Relaxed structures: MgHg2ZnTe4

The Mg and Hg atoms of MgHg2ZnTe4 were arranged in different patterns on the sites that they share. All patterns used one cell of 16 atoms with 6 of these sites, and the atoms and the lattice relaxed.

MgHg2ZnTe4 (R3m), R3m order with 40% unlike pairs, relaxed in HSE06 (VASP):
{"group": "R3m", "cell": {"a": 4.553, "c": 44.535}, "sites": [["Hg", "3a", 0, 0, 0.2479], ["Hg", "3a", 0, 0, 0.7512], ["Mg", "3a", 0, 0, 0.0005], ["Te", "3a", 0, 0, 0.1843], ["Te", "3a", 0, 0, 0.4405], ["Te", "3a", 0, 0, 0.6876], ["Te", "3a", 0, 0, 0.9376], ["Zn", "3a", 0, 0, 0.5004]]}

MgHg2ZnTe4 (R3m), R3m order with 40% unlike pairs, relaxed in PBEsol (VASP):
{"group": "R3m", "cell": {"a": 4.52, "c": 44.193}, "sites": [["Hg", "3a", 0, 0, 0.2484], ["Hg", "3a", 0, 0, 0.7525], ["Mg", "3a", 0, 0, 0.9996], ["Te", "3a", 0, 0, 0.0627], ["Te", "3a", 0, 0, 0.3121], ["Te", "3a", 0, 0, 0.5591], ["Te", "3a", 0, 0, 0.8161], ["Zn", "3a", 0, 0, 0.4995]]}

MgHg2ZnTe4 (R3m), R3m order with 40% unlike pairs, relaxed in r2SCAN (VASP):
{"group": "R3m", "cell": {"a": 4.551, "c": 44.527}, "sites": [["Hg", "3a", 0, 0, 0.2487], ["Hg", "3a", 0, 0, 0.7524], ["Mg", "3a", 0, 0, 0.9994], ["Te", "3a", 0, 0, 0.0623], ["Te", "3a", 0, 0, 0.3125], ["Te", "3a", 0, 0, 0.5591], ["Te", "3a", 0, 0, 0.816], ["Zn", "3a", 0, 0, 0.4996]]}

MgHg2ZnTe4 (R3m), R3m order with 30% unlike pairs, relaxed in HSE06 (VASP):
{"group": "R3m", "cell": {"a": 4.554, "c": 89.078}, "sites": [["Hg", "3a", 0, 0, 0.3758], ["Hg", "3a", 0, 0, 0.4994], ["Hg", "3a", 0, 0, 0.6241], ["Hg", "3a", 0, 0, 0.8758], ["Mg", "3a", 0, 0, 0.0004], ["Mg", "3a", 0, 0, 0.1239], ["Te", "3a", 0, 0, 0.0924], ["Te", "3a", 0, 0, 0.2204], ["Te", "3a", 0, 0, 0.3439], ["Te", "3a", 0, 0, 0.4675], ["Te", "3a", 0, 0, 0.5923], ["Te", "3a", 0, 0, 0.7204], ["Te", "3a", 0, 0, 0.8441], ["Te", "3a", 0, 0, 0.969], ["Zn", "3a", 0, 0, 0.2504], ["Zn", "3a", 0, 0, 0.7502]]}

MgHg2ZnTe4 (R3m), R3m order with 30% unlike pairs, relaxed in PBEsol (VASP):
{"group": "R3m", "cell": {"a": 4.522, "c": 88.401}, "sites": [["Hg", "3a", 0, 0, 0.3759], ["Hg", "3a", 0, 0, 0.4995], ["Hg", "3a", 0, 0, 0.6239], ["Hg", "3a", 0, 0, 0.8759], ["Mg", "3a", 0, 0, 0.0003], ["Mg", "3a", 0, 0, 0.1238], ["Te", "3a", 0, 0, 0.0921], ["Te", "3a", 0, 0, 0.2206], ["Te", "3a", 0, 0, 0.3441], ["Te", "3a", 0, 0, 0.4676], ["Te", "3a", 0, 0, 0.5921], ["Te", "3a", 0, 0, 0.7205], ["Te", "3a", 0, 0, 0.8442], ["Te", "3a", 0, 0, 0.9688], ["Zn", "3a", 0, 0, 0.2504], ["Zn", "3a", 0, 0, 0.7502]]}

MgHg2ZnTe4 (R3m), R3m order with 30% unlike pairs, relaxed in r2SCAN (VASP):
{"group": "R3m", "cell": {"a": 4.552, "c": 89.066}, "sites": [["Hg", "3a", 0, 0, 0.1242], ["Hg", "3a", 0, 0, 0.376], ["Hg", "3a", 0, 0, 0.5007], ["Hg", "3a", 0, 0, 0.6242], ["Mg", "3a", 0, 0, 0.8762], ["Mg", "3a", 0, 0, 0.9995], ["Te", "3a", 0, 0, 0.031], ["Te", "3a", 0, 0, 0.1559], ["Te", "3a", 0, 0, 0.2794], ["Te", "3a", 0, 0, 0.4078], ["Te", "3a", 0, 0, 0.5326], ["Te", "3a", 0, 0, 0.6561], ["Te", "3a", 0, 0, 0.7794], ["Te", "3a", 0, 0, 0.9077], ["Zn", "3a", 0, 0, 0.2497], ["Zn", "3a", 0, 0, 0.7496]]}

MgHg2ZnTe4 (R3m), R3m order with 20% unlike pairs, relaxed in HSE06 (VASP):
{"group": "R3m", "cell": {"a": 4.549, "c": 44.648}, "sites": [["Hg", "3a", 0, 0, 0.0001], ["Hg", "3a", 0, 0, 0.2474], ["Mg", "3a", 0, 0, 0.7523], ["Te", "3a", 0, 0, 0.1839], ["Te", "3a", 0, 0, 0.4398], ["Te", "3a", 0, 0, 0.6897], ["Te", "3a", 0, 0, 0.9369], ["Zn", "3a", 0, 0, 0.4997]]}

MgHg2ZnTe4 (R3m), R3m order with 20% unlike pairs, relaxed in PBEsol (VASP):
{"group": "R3m", "cell": {"a": 4.514, "c": 44.366}, "sites": [["Hg", "3a", 0, 0, 0.0001], ["Hg", "3a", 0, 0, 0.7528], ["Mg", "3a", 0, 0, 0.2476], ["Te", "3a", 0, 0, 0.0632], ["Te", "3a", 0, 0, 0.3104], ["Te", "3a", 0, 0, 0.5596], ["Te", "3a", 0, 0, 0.8162], ["Zn", "3a", 0, 0, 0.5]]}

MgHg2ZnTe4 (R3m), R3m order with 20% unlike pairs, relaxed in r2SCAN (VASP):
{"group": "R3m", "cell": {"a": 4.545, "c": 44.709}, "sites": [["Hg", "3a", 0, 0, 0.7529], ["Hg", "3a", 0, 0, 0], ["Mg", "3a", 0, 0, 0.2475], ["Te", "3a", 0, 0, 0.063], ["Te", "3a", 0, 0, 0.3099], ["Te", "3a", 0, 0, 0.5599], ["Te", "3a", 0, 0, 0.8164], ["Zn", "3a", 0, 0, 0.5004]]}

MgHg2ZnTe4 (R3m), R3m order with 10% unlike pairs, relaxed in HSE06 (VASP):
{"group": "R3m", "cell": {"a": 4.552, "c": 89.163}, "sites": [["Hg", "3a", 0, 0, 0.1236], ["Hg", "3a", 0, 0, 0.5], ["Hg", "3a", 0, 0, 0.6249], ["Hg", "3a", 0, 0, 0.8765], ["Mg", "3a", 0, 0, 0.0003], ["Mg", "3a", 0, 0, 0.3756], ["Te", "3a", 0, 0, 0.0317], ["Te", "3a", 0, 0, 0.1553], ["Te", "3a", 0, 0, 0.2802], ["Te", "3a", 0, 0, 0.407], ["Te", "3a", 0, 0, 0.5317], ["Te", "3a", 0, 0, 0.6566], ["Te", "3a", 0, 0, 0.779], ["Te", "3a", 0, 0, 0.9083], ["Zn", "3a", 0, 0, 0.2503], ["Zn", "3a", 0, 0, 0.7491]]}

MgHg2ZnTe4 (R3m), R3m order with 10% unlike pairs, relaxed in PBEsol (VASP):
{"group": "R3m", "cell": {"a": 4.519, "c": 88.516}, "sites": [["Hg", "3a", 0, 0, 0.1236], ["Hg", "3a", 0, 0, 0.5001], ["Hg", "3a", 0, 0, 0.6246], ["Hg", "3a", 0, 0, 0.8766], ["Mg", "3a", 0, 0, 0.0002], ["Mg", "3a", 0, 0, 0.3758], ["Te", "3a", 0, 0, 0.0317], ["Te", "3a", 0, 0, 0.1553], ["Te", "3a", 0, 0, 0.2799], ["Te", "3a", 0, 0, 0.4074], ["Te", "3a", 0, 0, 0.5317], ["Te", "3a", 0, 0, 0.6564], ["Te", "3a", 0, 0, 0.7789], ["Te", "3a", 0, 0, 0.9084], ["Zn", "3a", 0, 0, 0.2502], ["Zn", "3a", 0, 0, 0.7492]]}

MgHg2ZnTe4 (R3m), R3m order with 10% unlike pairs, relaxed in r2SCAN (VASP):
{"group": "R3m", "cell": {"a": 4.549, "c": 89.178}, "sites": [["Hg", "3a", 0, 0, 0.1233], ["Hg", "3a", 0, 0, 0.3751], ["Hg", "3a", 0, 0, 0.5], ["Hg", "3a", 0, 0, 0.8766], ["Mg", "3a", 0, 0, 0.6244], ["Mg", "3a", 0, 0, 0.9997], ["Te", "3a", 0, 0, 0.0914], ["Te", "3a", 0, 0, 0.2213], ["Te", "3a", 0, 0, 0.3433], ["Te", "3a", 0, 0, 0.4682], ["Te", "3a", 0, 0, 0.593], ["Te", "3a", 0, 0, 0.7199], ["Te", "3a", 0, 0, 0.8449], ["Te", "3a", 0, 0, 0.9683], ["Zn", "3a", 0, 0, 0.251], ["Zn", "3a", 0, 0, 0.7496]]}
